Relaxed structures: Ag

Biaxial strain was applied to pure Ag in the (0001) plane. Positive strain is tensile. The atoms and the rest of the lattice relaxed, so that the only stress is the imposed one.

Ag (P63/mmc), -0.5% biaxial strain in the (0001) plane, relaxed in PBEsol (our DFT code):
{"group": "P6_3/mmc", "cell": {"a": 2.857, "c": 4.701}, "sites": [["Ag", "2c", "1/3", "2/3", 0.25]]}

Ag (P63/mmc), -0.5% biaxial strain in the (0001) plane, relaxed in PBE (VASP):
{"group": "P6_3/mmc", "cell": {"a": 2.926, "c": 4.796}, "sites": [["Ag", "2c", "1/3", "2/3", 0.25]]}

Ag (P63/mmc), -0.5% biaxial strain in the (0001) plane, relaxed in r2SCAN (our DFT code):
{"group": "P6_3/mmc", "cell": {"a": 2.894, "c": 4.755}, "sites": [["Ag", "2c", "1/3", "2/3", 0.25]]}

Ag (P63/mmc), +0.5% biaxial strain in the (0001) plane, relaxed in PBEsol (our DFT code):
{"group": "P6_3/mmc", "cell": {"a": 2.886, "c": 4.661}, "sites": [["Ag", "2c", "1/3", "2/3", 0.25]]}

Ag (P63/mmc), +0.5% biaxial strain in the (0001) plane, relaxed in PBE (VASP):
{"group": "P6_3/mmc", "cell": {"a": 2.955, "c": 4.76}, "sites": [["Ag", "2c", "1/3", "2/3", 0.25]]}

Ag (P63/mmc), +0.5% biaxial strain in the (0001) plane, relaxed in r2SCAN (our DFT code):
{"group": "P6_3/mmc", "cell": {"a": 2.923, "c": 4.714}, "sites": [["Ag", "2c", "1/3", "2/3", 0.25]]}

Ag (P63/mmc), +1% biaxial strain in the (0001) plane, relaxed in PBEsol (our DFT code):
{"group": "P6_3/mmc", "cell": {"a": 2.9, "c": 4.643}, "sites": [["Ag", "2c", "1/3", "2/3", 0.25]]}

Ag (P63/mmc), +1% biaxial strain in the (0001) plane, relaxed in PBE (VASP):
{"group": "P6_3/mmc", "cell": {"a": 2.97, "c": 4.743}, "sites": [["Ag", "2c", "1/3", "2/3", 0.25]]}

Ag (P63/mmc), +1% biaxial strain in the (0001) plane, other dimensions held, relaxed in PBEsol (our DFT code):
{"group": "P6_3/mmc", "cell": {"a": 2.9, "c": 4.681}, "sites": [["Ag", "2c", "1/3", "2/3", 0.25]]}

Ag (P63/mmc), +1% biaxial strain in the (0001) plane, other dimensions held, relaxed in PBE (VASP):
{"group": "P6_3/mmc", "cell": {"a": 2.97, "c": 4.777}, "sites": [["Ag", "2c", "1/3", "2/3", 0.25]]}

Ag (P63/mmc), +1% biaxial strain in the (0001) plane, other dimensions held, relaxed in r2SCAN (our DFT code):
{"group": "P6_3/mmc", "cell": {"a": 2.938, "c": 4.734}, "sites": [["Ag", "2c", "1/3", "2/3", 0.25]]}
